Relaxed structures: Ge3Si3N8

One point defect at a time was put into Ge3Si3N8: Ge interstitial; Cu interstitial. The perfect cell has 28 atoms. Its lattice was held, and the atoms relaxed.

A neutral Ge interstitial in Ge3Si3N8 (P-6), 28-atom cell, relaxed in PBE (VASP):
{"group": "P3", "cell": {"a": 7.886, "c": 6.029}, "sites": [["Ge", "1a", 0, 0, 0.6981], ["Ge", "3d", 0.3986, 0.1684, 0.9954], ["Ge", "3d", 0.3987, 0.168, 0.491], ["N", "1b", "1/3", "2/3", 0.2483], ["N", "1b", "1/3", "2/3", 0.7507], ["N", "1c", "2/3", "1/3", 0.4905], ["N", "1c", "2/3", "1/3", 0.9923], ["N", "3d", 0.0389, 0.6859, 0.9978], ["N", "3d", 0.0399, 0.6852, 0.4993], ["N", "3d", 0.3149, 0.014, 0.243], ["N", "3d", 0.3223, 0.0132, 0.7432], ["Si", "3d", 0.1737, 0.755, 0.7492], ["Si", "3d", 0.1744, 0.7598, 0.2474]]}

A neutral Cu interstitial in Ge3Si3N8 (P-6), 28-atom cell, relaxed in PBE (VASP):
{"group": "P3", "cell": {"a": 7.886, "c": 6.029}, "sites": [["Cu", "1a", 0, 0, 0.7442], ["Ge", "3d", 0.3975, 0.1669, 0.9961], ["Ge", "3d", 0.3976, 0.1669, 0.492], ["N", "1b", "1/3", "2/3", 0.2441], ["N", "1b", "1/3", "2/3", 0.744], ["N", "1c", "2/3", "1/3", 0.499], ["N", "1c", "2/3", "1/3", 0.9908], ["N", "3d", 0.0373, 0.6792, 0.493], ["N", "3d", 0.0374, 0.6793, 0.9951], ["N", "3d", 0.2763, 0.0113, 0.744], ["N", "3d", 0.2991, 0.0115, 0.2441], ["Si", "3d", 0.1684, 0.753, 0.744], ["Si", "3d", 0.1728, 0.7566, 0.244]]}
